Relaxed structures: ZrTiNi2

In ZrTiNi2, every Ti atom was replaced by Mn or Nb. Each began in the structure of ZrTiNi2, and the atoms and the lattice relaxed within its symmetry.

ZrMnNi2 (Pm), held on the lattice of ZrTiNi2, spin-polarized, relaxed in PBEsol (VASP):
{"group": "Pm", "cell": {"a": 3.094, "b": 3.977, "c": 5.02, "beta": 106.64}, "sites": [["Mn", "1a", 0.3607, 0, 0.2143], ["Ni", "1a", 0.07, 0, 0.6461], ["Ni", "1b", 0.9255, 0.5, 0.3372], ["Zr", "1b", 0.6438, 0.5, 0.8024]]}
